Relaxed structures: HfN

In HfN, one Hf atom in 16 was replaced by Pd, Re or Pt. All runs used one cell of 32 atoms, in which the atoms and the lattice relaxed.

Pd substituting for Hf in HfN (Fm-3m), 1 in 16, relaxed in r2SCAN:
32
Lattice="4.5312 -4.5457 4.5455 4.5312 4.5455 -4.5457 -4.5314 4.5507 4.5507" pbc="T T T"
N 4.532 4.444 -2.095
Hf 2.249 2.234 -0.018
Hf 6.814 2.234 -0.019
N 4.531 2.259 -0.017
N 2.266 4.524 -0.029
Hf 4.531 4.542 0.002
Hf 2.243 6.832 -0.021
Pd -0.004 0.426 0.419
Hf 2.249 -0.011 2.227
Hf 6.814 -0.011 2.227
N 4.531 4.514 2.172
Hf 0 6.805 2.238
N 4.531 -0.009 2.252
Hf 0 2.298 2.291
N 2.265 2.264 2.256
Hf 4.531 2.288 2.28
N 6.798 2.264 2.256
N 0 4.527 2.258
Hf 2.288 4.532 2.279
N 2.265 6.815 2.262
N 4.532 -2.087 4.437
N 2.266 -0.022 4.517
Hf 4.531 0.009 4.534
N 4.531 2.18 4.507
N 0 2.265 4.52
Hf 2.288 2.286 4.524
N -2.159 4.5 4.492
N 2.159 4.5 4.492
Hf 0 4.55 4.543
Hf 2.243 -0.014 6.825
Hf 0 2.246 6.798
N 2.265 2.269 6.807

Pd substituting for Hf in HfN (Fm-3m), 1 in 16, relaxed in PBEsol:
32
Lattice="4.5066 -4.5147 4.5147 4.5067 4.5147 -4.5148 -4.5066 4.5289 4.529" pbc="T T T"
N 4.507 4.44 -2.094
Hf 2.239 2.226 -0.018
N 4.507 2.247 -0.017
Hf 6.774 2.226 -0.018
N 2.253 4.5 -0.022
Hf 4.507 4.515 0.005
Hf 2.232 6.79 -0.013
Pd -0.001 0.407 0.4
Hf 2.239 -0.011 2.218
N 4.507 -0.01 2.24
Hf 6.774 -0.011 2.218
N 2.251 2.252 2.244
N 6.762 2.252 2.244
N 4.507 4.488 2.17
Hf 0 6.776 2.23
Hf 0 2.285 2.278
Hf 4.507 2.273 2.266
N 0 4.508 2.252
Hf 2.275 4.509 2.268
N 2.253 6.775 2.253
N 4.507 -2.087 4.432
N 2.253 -0.015 4.493
Hf 4.507 0.013 4.508
N 4.507 2.177 4.481
N 0 2.259 4.501
Hf 2.275 2.276 4.502
N -2.157 4.48 4.472
Hf 0 4.53 4.523
N 2.157 4.48 4.472
Hf 2.232 -0.006 6.783
Hf 0 2.238 6.769
N 2.253 2.261 6.768

Pd substituting for Hf in HfN (Fm-3m), 1 in 16, relaxed in HSE06:
32
Lattice="4.528 -4.5408 4.5409 4.528 4.5409 -4.5408 -4.5279 4.5458 4.5458" pbc="T T T"
N 4.528 4.453 -2.093
Hf 2.247 2.234 -0.02
Hf 6.809 2.234 -0.02
N 4.528 2.258 -0.018
N 2.264 4.52 -0.028
Hf 4.528 4.535 0.002
Hf 2.242 6.824 -0.02
Pd 0.001 0.418 0.411
Hf 2.247 -0.013 2.227
Hf 6.809 -0.013 2.227
N 4.528 4.51 2.166
Hf 0 6.801 2.237
N 4.528 -0.011 2.25
Hf 0 2.292 2.285
N 2.262 2.26 2.252
Hf 4.528 2.283 2.275
N 6.794 2.26 2.252
N 0 4.525 2.256
Hf 2.286 4.528 2.276
N 2.264 6.807 2.259
N 4.528 -2.086 4.446
N 2.264 -0.021 4.513
Hf 4.528 0.01 4.528
N 4.528 2.173 4.503
N 0 2.263 4.517
Hf 2.286 2.283 4.521
N -2.153 4.499 4.492
Hf 0 4.542 4.535
N 2.154 4.499 4.492
Hf 2.242 -0.013 6.816
Hf 0 2.244 6.794
N 2.264 2.266 6.8

Re substituting for Hf in HfN (Fm-3m), 1 in 16, relaxed in r2SCAN:
{"group": "Im-3m", "cell": {"a": 9.025}, "sites": [["Hf", "6b", 0, 0, 0.5], ["Hf", "24h", 0, 0.2499, 0.2499], ["N", "8c", 0.25, 0.25, 0.25], ["N", "12d", 0, 0.25, 0.5], ["N", "12e", 0, 0, 0.2518], ["Re", "2a", 0, 0, 0]]}

Re substituting for Hf in HfN (Fm-3m), 1 in 16, relaxed in PBEsol:
{"group": "Im-3m", "cell": {"a": 8.974}, "sites": [["Hf", "6b", 0, 0, 0.5], ["Hf", "24h", 0, 0.2498, 0.2498], ["N", "8c", 0.25, 0.25, 0.25], ["N", "12d", 0, 0.25, 0.5], ["N", "12e", 0, 0, 0.2501], ["Re", "2a", 0, 0, 0]]}

Re substituting for Hf in HfN (Fm-3m), 1 in 16, relaxed in HSE06:
{"group": "Im-3m", "cell": {"a": 9.013}, "sites": [["Hf", "6b", 0, 0, 0.5], ["Hf", "24h", 0, 0.2498, 0.2498], ["N", "8c", 0.25, 0.25, 0.25], ["N", "12d", 0, 0.25, 0.5], ["N", "12e", 0, 0, 0.2524], ["Re", "2a", 0, 0, 0]]}

Pt substituting for Hf in HfN (Fm-3m), 1 in 16, relaxed in r2SCAN:
{"group": "Fmm2", "cell": {"a": 9.072, "b": 12.875, "c": 12.944}, "sites": [["Hf", "4a", 0, 0, 0.2598], ["Hf", "4a", 0, 0, 0.5006], ["Hf", "4a", 0, 0, 0.7517], ["Hf", "8c", 0, 0.2493, 0.4929], ["Hf", "8c", 0, 0.2495, 0.7473], ["Hf", "16e", 0.247, 0.1232, 0.8733], ["Hf", "16e", 0.2489, 0.1227, 0.1211], ["N", "8b", 0.25, 0.25, 0.2457], ["N", "8b", 0.25, 0.25, 0.4983], ["N", "8c", 0, 0.1245, 0.6228], ["N", "8c", 0, 0.1248, 0.3725], ["N", "8c", 0, 0.1289, 0.8659], ["N", "8c", 0, 0.1455, 0.1237], ["N", "8d", 0.2377, 0, 0.4915], ["N", "8d", 0.2489, 0, 0.7489], ["Pt", "4a", 0, 0, 0.0618]]}

Pt substituting for Hf in HfN (Fm-3m), 1 in 16, relaxed in PBEsol:
{"group": "Fmm2", "cell": {"a": 9.022, "b": 12.783, "c": 12.867}, "sites": [["Hf", "4a", 0, 0, 0.2577], ["Hf", "4a", 0, 0, 0.5005], ["Hf", "4a", 0, 0, 0.7508], ["Hf", "8c", 0, 0.2495, 0.7478], ["Hf", "8c", 0, 0.2498, 0.9941], ["Hf", "16e", 0.2471, 0.1235, 0.8733], ["Hf", "16e", 0.2491, 0.1233, 0.1212], ["N", "8b", 0.25, 0.25, 0.246], ["N", "8b", 0.25, 0.25, 0.498], ["N", "8c", 0, 0.1247, 0.3727], ["N", "8c", 0, 0.1248, 0.6225], ["N", "8c", 0, 0.1283, 0.8661], ["N", "8c", 0, 0.1426, 0.1258], ["N", "8d", 0.2384, 0, 0.4918], ["N", "8d", 0.2496, 0, 0.7484], ["Pt", "4a", 0, 0, 0.0569]]}

Pt substituting for Hf in HfN (Fm-3m), 1 in 16, relaxed in HSE06:
{"group": "Fmm2", "cell": {"a": 9.067, "b": 12.859, "c": 12.917}, "sites": [["Hf", "4a", 0, 0, 0.2587], ["Hf", "4a", 0, 0, 0.4997], ["Hf", "4a", 0, 0, 0.7512], ["Hf", "8c", 0, 0.2494, 0.4936], ["Hf", "8c", 0, 0.2495, 0.7476], ["Hf", "16e", 0.2473, 0.1232, 0.8733], ["Hf", "16e", 0.2488, 0.1229, 0.1211], ["N", "8b", 0.25, 0.25, 0.2457], ["N", "8b", 0.25, 0.25, 0.4983], ["N", "8c", 0, 0.1247, 0.6228], ["N", "8c", 0, 0.125, 0.3725], ["N", "8c", 0, 0.129, 0.8656], ["N", "8c", 0, 0.1443, 0.1249], ["N", "8d", 0.2376, 0, 0.4922], ["N", "8d", 0.249, 0, 0.7485], ["Pt", "4a", 0, 0, 0.0598]]}
